Relaxed structures: CaZrO3

In CaZrO3, every Ca atom was replaced by Sr or Pb. Each began in the structure of CaZrO3, and the atoms and the lattice relaxed within its symmetry.

CaZrO3 (R-3), relaxed in r2SCAN (our DFT code):
{"group": "R-3", "cell": {"a": 5.58, "c": 15.201}, "sites": [["Ca", "6c", 0, 0, 0.1387], ["O", "18f", 0.0214, 0.3903, 0.923], ["Zr", "6c", 0, 0, 0.3513]]}

CaZrO3 (R-3), relaxed in PBEsol (our DFT code):
{"group": "R-3", "cell": {"a": 5.554, "c": 15.097}, "sites": [["Ca", "6c", 0, 0, 0.1384], ["O", "18f", 0.0222, 0.3909, 0.9227], ["Zr", "6c", 0, 0, 0.3513]]}

CaZrO3 (R-3), relaxed in LDA (VASP):
{"group": "R-3", "cell": {"a": 5.52, "c": 14.907}, "sites": [["Ca", "6c", 0, 0, 0.1384], ["O", "18f", 0.0235, 0.6324, 0.9223], ["Zr", "6c", 0, 0, 0.3517]]}

CaZrO3 (R-3), relaxed in r2SCAN+rVV10 (our DFT code):
{"group": "R-3", "cell": {"a": 5.57, "c": 15.117}, "sites": [["Ca", "6c", 0, 0, 0.1384], ["O", "18f", 0.0218, 0.6315, 0.9227], ["Zr", "6c", 0, 0, 0.3516]]}

PbZrO3 (R-3), relaxed in r2SCAN (our DFT code) (doubtful: two programs disagree under PBEsol):
{"group": "R-3", "cell": {"a": 5.549, "c": 19.651}, "sites": [["O", "18f", 0.0017, 0.3597, 0.9433], ["Pb", "6c", 0, 0, 0.1129], ["Zr", "6c", 0, 0, 0.3346]]}

PbZrO3 (R-3), relaxed in r2SCAN+rVV10 (our DFT code):
{"group": "R-3", "cell": {"a": 5.56, "c": 18.404}, "sites": [["O", "18f", 0.0042, 0.3651, 0.9391], ["Pb", "6c", 0, 0, 0.1203], ["Zr", "6c", 0, 0, 0.3367]]}

PbZrO3 (R-3), relaxed in HSE06 (our DFT code) (doubtful: it relaxed to a cell whose proportions differ from the given one's by over 8%):
{"group": "R-3", "cell": {"a": 5.516, "c": 22.286}, "sites": [["O", "18f", 0.0002, 0.3564, 0.9504], ["Pb", "6c", 0, 0, 0.0993], ["Zr", "6c", 0, 0, 0.3334]]}

PbZrO3 (R-3), held on the lattice of CaZrO3, relaxed in r2SCAN (our DFT code):
{"group": "R-3", "cell": {"a": 5.58, "c": 15.201}, "sites": [["O", "18f", 0.0201, 0.4485, 0.9179], ["Pb", "6c", 0, 0, 0.1289], ["Zr", "6c", 0, 0, 0.3492]]}

PbZrO3 (R-3), held on the lattice of CaZrO3, relaxed in PBEsol (our DFT code):
{"group": "R-3", "cell": {"a": 5.554, "c": 15.097}, "sites": [["O", "18f", 0.0203, 0.5717, 0.9176], ["Pb", "6c", 0, 0, 0.1275], ["Zr", "6c", 0, 0, 0.349]]}

PbZrO3 (R-3), held on the lattice of CaZrO3, relaxed in r2SCAN+rVV10 (our DFT code):
{"group": "R-3", "cell": {"a": 5.57, "c": 15.117}, "sites": [["O", "18f", 0.0203, 0.5679, 0.917], ["Pb", "6c", 0, 0, 0.1279], ["Zr", "6c", 0, 0, 0.3493]]}

PbZrO3 (R-3), held on the lattice of CaZrO3, relaxed in HSE06 (our DFT code):
{"group": "R-3", "cell": {"a": 5.567, "c": 15.242}, "sites": [["O", "18f", 0.0198, 0.5758, 0.9191], ["Pb", "6c", 0, 0, 0.1302], ["Zr", "6c", 0, 0, 0.3487]]}
